Tetragonal Sc2MnNi from first principles

This crystal was built from Sc2RuNi (P4/mmm) by replacing Ru by Mn.

Method
We optimised the atoms and lattice with plane-wave r2SCAN in our DFT code, keeping the symmetry. We then ran PBEsol+SOC (VASP) on the result. For comparison we relaxed it with the hybrid HSE06 (our DFT code) and PBEsol (our DFT code).

Computing times, on virtual CPUs of a shared AMD EPYC server
Method | k-points | One run
r2SCAN (our DFT code) | 13×13×7 | 50 s on 1 CPU
r2SCAN (VASP) | 13×13×7 | not given
PBEsol (our DFT code) | 13×13×7 | 36 s on 1 CPU
PBEsol+SOC (VASP) | 13×13×7 | not given
revTPSS (VASP) | 13×13×7 | not given
HSE06 (our DFT code) | 11×11×6 | 48 s on 8 CPUs
One run is the wall time to compute the 4-atom cell from scratch, at fixed geometry with those k-points, plus any analysis of its bands, orbitals and charges, which differs between methods.

r2SCAN tends to overstate a metal's moments. The formation energy's elemental references include antiferromagnetic fcc Mn. HSE06 tends to make a metal's bands too wide and its moments too large, so a GGA is often nearer to measurement. The density of states is a broadened average over interpolated bands, and can be 20% or more from the value at the Fermi level itself. The spins were started parallel, and another order may lie lower.

Structure
The crystal is tetragonal (P4/mmm). Its primitive cell in JSON:
{"lattice_angstrom": [[3.2349, 0.0, 0.0], [0.0, 3.2349, 0.0], [0.0, 0.0, 6.6013]], "species": ["Sc", "Sc", "Ni", "Mn"], "fractional": [[0.0, 0.0, 0.2305], [0.0, 0.0, 0.7695], [0.5, 0.5, 0.0], [0.5, 0.5, 0.5]]}

Properties
Property | r2SCAN | HSE06 | PBEsol | PBEsol+SOC
Formation energy (eV/atom) | −0.259 | n/a | −0.190 | n/a
Spin moment per atom (μB) | 0.86 | 1.15 | 0.42 | 0.68
Volume per atom (Å³) | 17.27 | n/a | 15.48 | n/a
Bulk modulus (GPa) | n/a | n/a | 90 | n/a
Density of states at E_F (states/eV per atom) | 0.91 | 0.51 | 0.96 | 1.08
Shear modulus (GPa) | n/a | n/a | 49 | n/a

It has no band gap in r2SCAN, and the states at the Fermi level are mainly Sc d and Mn d. It has none in HSE06 either.

Stability
At 0 K, PBEsol finds no imaginary vibration at the zone centre, though the machine-learned potential PET-OMat-S finds it unstable, with imaginary vibration in a supercell of 16 atoms (down to 78i cm⁻¹).